Relaxed structures: HfOS

In HfOS, every Hf atom was replaced by Zr or Sn. Each began in the structure of HfOS, and the atoms and the lattice relaxed within its symmetry.

HfOS (P213), relaxed in PBE:
{"group": "P2_13", "cell": {"a": 5.714}, "sites": [["Hf", "4a", 0.18, 0.68, 0.82], ["O", "4a", 0.0948, 0.4052, 0.5948], ["S", "4a", 0.0806, 0.9194, 0.4194]]}

ZrOS (P213), relaxed in PBE:
{"group": "P2_13", "cell": {"a": 5.744}, "sites": [["O", "4a", 0.0946, 0.4054, 0.5946], ["S", "4a", 0.0815, 0.9185, 0.4185], ["Zr", "4a", 0.1786, 0.6786, 0.8214]]}
